RuCo6Ag3 (P3m1)

The starting structure is that of Co (P6_3/mmc), with 1/10 of the Co replaced by Ru and 3/10 of the Co replaced by Ag in one ordered arrangement.

The geometry is from PBEsol (our DFT code, 420 eV cutoff) under symmetry constraints. Values from the hybrid HSE06 (our DFT code) and the machine-learned potential MACE-MPA-0 follow a separate relaxation.

Computing times, on virtual CPUs of a shared AMD EPYC server
Method | k-points | One run
PBEsol (our DFT code) | 13×13×2 | 2.4 min on 1 CPU
r2SCAN (VASP) | 13×13×2 | not given
TM (VASP) | 13×13×2 | not given
HSE06 (our DFT code) | 12×12×2 | 2.1 min on 16 CPUs
MACE-MPA-0 | n/a | under 1 s on 1 CPU
PBEsol+DMFT (w2dynamics) | 14×14×2 | not given
One run is the wall time to compute the 10-atom cell from scratch, at fixed geometry with those k-points, plus any analysis of its bands, orbitals and charges, which differs between methods. DMFT's k-points and times are for primitive cells, which can have fewer atoms, and one run covers its bands and all the iterations of its loop.

HSE06 tends to make a metal's bands too wide and its moments too large, so a GGA is often nearer to measurement. The density of states is a broadened average over interpolated bands, and can be 20% or more from the value at the Fermi level itself. Bulk RuCo6Ag3 was computed with parallel spins. At its relaxed geometry under PBEsol, the lower of two antiparallel starts ends within 15 meV per magnetic atom, so the true order is left open.

The crystal is trigonal, P3m1 (No. 156), with a = 2.630 Å, c = 21.184 Å. Its sites are Co 1c (2/3, 1/3, 0.1690), 1c (2/3, 1/3, 0.3564), 1b (1/3, 2/3, 0.4473), 1c (2/3, 1/3, 0.5344), 1c (2/3, 1/3, 0.7495), 1b (1/3, 2/3, 0.8353); Ru 1b (1/3, 2/3, 0.2615); Ag 1b (1/3, 2/3, 0.0620), 1b (1/3, 2/3, 0.6418), 1c (2/3, 1/3, 0.9429).

Property | PBEsol | HSE06 | MACE-MPA-0
Formation energy (eV/atom) | 0.252 | n/a | 0.264
Spin moment per atom (μB) | 0.91 | 1.43 | n/a
Volume per atom (Å³) | 12.68 | n/a | 13.53
Bulk modulus (GPa) | n/a | n/a | 152
Density of states at E_F (states/eV per atom) | 0.78 | 0.32 | n/a
Highest phonon at Γ (cm⁻¹) | 305 | n/a | 241

It has no band gap in PBEsol, and the states at the Fermi level are mainly Co d. It has none in HSE06 either. Dynamical mean-field theory (PBEsol+DMFT in w2dynamics; U = 7.3 eV and J = 0.88 eV on Co d; U = 4.7 eV and J = 0.62 eV on Ru d) describes the paramagnet at 600 K. Such results depend on U and J. The paramagnet is a metal whose quasiparticles are damped, so its mass enhancement is rough. It has a mass enhancement of 2.4 and unscreened d moments of up to 1.0 μB.

At 0 K, PBEsol finds no imaginary vibration at the zone centre. In PBEsol it is unstable against its elements.